Relaxed structures: PbTe

In PbTe, a fraction x of the Pb atoms was replaced by Sn. Every composition used one cell of 8 atoms with 4 of these sites, and the atoms and the lattice relaxed.

SnPbTe2 (P4/mmm), relaxed in PBEsol (VASP):
{"group": "P4/mmm", "cell": {"a": 4.501, "c": 6.362}, "sites": [["Pb", "1c", 0.5, 0.5, 0], ["Sn", "1b", 0, 0, 0.5], ["Te", "1a", 0, 0, 0], ["Te", "1d", 0.5, 0.5, 0.5]]}

Sn3PbTe4 (Pm-3m), relaxed in PBEsol (VASP):
{"group": "Pm-3m", "cell": {"a": 6.323}, "sites": [["Pb", "1a", 0, 0, 0], ["Sn", "3c", 0, 0.5, 0.5], ["Te", "1b", 0.5, 0.5, 0.5], ["Te", "3d", 0, 0, 0.5]]}
